Relaxed structures: PdPtAsI

In PdPtAsI, every As atom was replaced by P, Sb or Bi. Each began in the structure of PdPtAsI, and the atoms and the lattice relaxed within its symmetry.

PdPtAsI (P3m1), unstable to distortion according to a learned potential, relaxed in r2SCAN (VASP) (doubtful):
{"group": "P3m1", "cell": {"a": 3.833, "c": 6.697}, "sites": [["As", "1a", 0, 0, 0.7415], ["I", "1c", "2/3", "1/3", 0.2543], ["Pd", "1b", "1/3", "2/3", 0.9522], ["Pt", "1b", "1/3", "2/3", 0.552]]}

PdPtAsI (P3m1), unstable to distortion according to a learned potential, relaxed in PBE (VASP):
{"group": "P3m1", "cell": {"a": 3.886, "c": 6.614}, "sites": [["As", "1a", 0, 0, 0.7413], ["I", "1c", "2/3", "1/3", 0.2535], ["Pd", "1b", "1/3", "2/3", 0.9563], ["Pt", "1b", "1/3", "2/3", 0.5489]]}

PdPtPI (P3m1), unstable to distortion according to a learned potential, relaxed in PBE (VASP):
{"group": "P3m1", "cell": {"a": 3.667, "c": 6.986}, "sites": [["I", "1c", "2/3", "1/3", 0.2498], ["P", "1a", 0, 0, 0.738], ["Pd", "1b", "1/3", "2/3", 0.9446], ["Pt", "1b", "1/3", "2/3", 0.5676]]}

PdPtBiI (P3m1), relaxed in r2SCAN (VASP):
{"group": "P3m1", "cell": {"a": 4.346, "c": 5.766}, "sites": [["Bi", "1a", 0, 0, 0.7436], ["I", "1c", "2/3", "1/3", 0.2457], ["Pd", "1b", "1/3", "2/3", 0.9987], ["Pt", "1b", "1/3", "2/3", 0.512]]}

PdPtBiI (P3m1), relaxed in PBE (VASP):
{"group": "P3m1", "cell": {"a": 4.388, "c": 5.745}, "sites": [["Bi", "1a", 0, 0, 0.7433], ["I", "1c", "2/3", "1/3", 0.245], ["Pd", "1b", "1/3", "2/3", 0.0015], ["Pt", "1b", "1/3", "2/3", 0.5101]]}

PdPtPI (P3m1), held on the lattice of PdPtAsI, relaxed in r2SCAN (VASP):
{"group": "P3m1", "cell": {"a": 3.833, "c": 6.696}, "sites": [["I", "1c", "2/3", "1/3", 0.2488], ["P", "1a", 0, 0, 0.7329], ["Pd", "1b", "1/3", "2/3", 0.9513], ["Pt", "1b", "1/3", "2/3", 0.567]]}

PdPtPI (P3m1), held on the lattice of PdPtAsI, relaxed in PBE (VASP):
{"group": "P3m1", "cell": {"a": 3.886, "c": 6.615}, "sites": [["I", "1c", "2/3", "1/3", 0.2498], ["P", "1a", 0, 0, 0.7323], ["Pd", "1b", "1/3", "2/3", 0.9548], ["Pt", "1b", "1/3", "2/3", 0.5631]]}
